Relaxed structures: FeCo3Ni3

Films of FeCo3Ni3 were cut with (0001) or (10-10) faces. Each has the bulk's composition, and bare surfaces. Indices refer to the conventional cell of the ordered crystal (P63/m). The in-plane lattice was held at the bulk's, and all atoms relaxed.

The (0001) surface of FeCo3Ni3 (P63/m), 10.0 Å film, spin-polarized, relaxed in r2SCAN:
35
Lattice="6.5629 0 0 -3.2814 5.6836 0 0 0 20.9736" pbc="T T F"
Ni -0.937 2.738 6.45
Ni 1.379 3.503 6.45
Ni -0.442 5.126 6.45
Co 5.183 0.231 6.537
Co 0.89 1.079 6.537
Fe 3.281 1.895 6.492
Co 3.771 4.373 6.537
Ni 3.731 0.535 8.461
Co -0.475 1.333 8.47
Ni 1.879 2.185 8.461
Ni 4.234 2.964 8.461
Fe 0 3.789 8.463
Co 2.365 4.606 8.47
Co -1.89 5.429 8.47
Co 5.18 0.258 10.487
Co 0.915 1.069 10.487
Fe 3.281 1.895 10.487
Ni -0.945 2.715 10.487
Ni 1.402 3.508 10.487
Co 3.75 4.357 10.487
Ni -0.457 5.144 10.487
Ni 3.731 0.535 12.512
Co -0.475 1.333 12.503
Ni 1.879 2.185 12.512
Ni 4.234 2.964 12.512
Fe 0 3.789 12.511
Co 2.365 4.606 12.503
Co -1.89 5.429 12.503
Co 5.183 0.231 14.437
Co 0.89 1.079 14.437
Co 3.771 4.373 14.437
Fe 3.281 1.895 14.482
Ni -0.937 2.738 14.524
Ni 1.379 3.503 14.524
Ni -0.442 5.126 14.524

The (0001) surface of FeCo3Ni3 (P63/m), 10.0 Å film, spin-polarized, relaxed in PBEsol:
35
Lattice="6.5197 0 0 -3.2599 5.6462 0 0 0 20.9736" pbc="T T F"
Co 5.163 0.234 6.549
Co 0.881 1.058 6.549
Ni -0.928 2.702 6.501
Ni 1.384 3.491 6.501
Co 3.736 4.354 6.549
Ni -0.456 5.099 6.501
Fe 3.26 1.882 6.55
Ni 3.729 0.527 8.496
Co -0.467 1.328 8.482
Ni 1.851 2.153 8.496
Ni 4.199 2.967 8.496
Fe 0 3.764 8.478
Co 2.343 4.577 8.482
Co -1.876 5.387 8.482
Co 5.147 0.259 10.487
Co 0.91 1.059 10.487
Fe 3.26 1.882 10.487
Ni -0.934 2.679 10.487
Ni 1.407 3.498 10.487
Co 3.722 4.328 10.487
Ni -0.473 5.115 10.487
Ni 3.729 0.527 12.478
Co -0.467 1.328 12.491
Ni 1.851 2.153 12.478
Ni 4.199 2.967 12.478
Fe 0 3.764 12.496
Co 2.343 4.577 12.491
Co -1.876 5.387 12.491
Co 5.163 0.234 14.424
Co 0.881 1.058 14.424
Fe 3.26 1.882 14.424
Co 3.736 4.354 14.424
Ni -0.928 2.702 14.472
Ni 1.384 3.491 14.472
Ni -0.456 5.099 14.472

The (10-10) surface of FeCo3Ni3 (P63/m), 11.3 Å film, spin-polarized, relaxed in r2SCAN:
28
Lattice="6.5629 0 0 0 4.0268 0 0 0 23.7691" pbc="T T F"
Co 5.126 3.02 6.581
Ni 3.789 1.007 6.788
Co 0.947 3.02 7.318
Co 6.112 1.007 7.564
Fe 3.263 3.02 8.127
Ni 1.876 1.007 8.318
Ni 5.638 3.02 8.898
Ni 4.235 1.007 9.177
Ni 1.407 3.02 9.714
Fe 0.015 1.007 9.999
Co 3.749 3.02 10.565
Co 2.366 1.007 10.805
Ni 6.096 3.02 11.343
Co 4.669 1.007 11.632
Co 1.894 3.02 12.137
Ni 0.467 1.007 12.426
Co 4.197 3.02 12.964
Co 2.814 1.007 13.204
Fe 6.548 3.02 13.77
Ni 5.156 1.007 14.055
Ni 2.328 3.02 14.592
Ni 0.925 1.007 14.871
Ni 4.687 3.02 15.451
Fe 3.3 1.007 15.642
Co 0.451 3.02 16.205
Co 5.616 1.007 16.451
Ni 2.774 3.02 16.981
Co 1.437 1.007 17.188

The (10-10) surface of FeCo3Ni3 (P63/m), 11.3 Å film, spin-polarized, relaxed in PBEsol:
28
Lattice="6.5197 0 0 0 3.9868 0 0 0 23.7691" pbc="T T F"
Co 5.131 2.99 6.628
Ni 3.753 0.997 6.818
Co 0.883 2.99 7.358
Co 6.057 0.997 7.584
Fe 3.252 2.99 8.107
Ni 1.852 0.997 8.349
Ni 5.581 2.99 8.948
Ni 4.184 0.997 9.201
Ni 1.412 2.99 9.728
Fe 0.007 0.997 9.996
Co 3.715 2.99 10.567
Co 2.338 0.997 10.82
Ni 6.048 2.99 11.358
Co 4.638 0.997 11.616
Co 1.882 2.99 12.153
Ni 0.472 0.997 12.411
Co 4.182 2.99 12.949
Co 2.805 0.997 13.202
Fe 6.513 2.99 13.773
Ni 5.108 0.997 14.041
Ni 2.335 2.99 14.568
Ni 0.939 0.997 14.821
Ni 4.668 2.99 15.42
Fe 3.268 0.997 15.662
Co 0.463 2.99 16.185
Co 5.636 0.997 16.411
Ni 2.766 2.99 16.951
Co 1.389 0.997 17.141
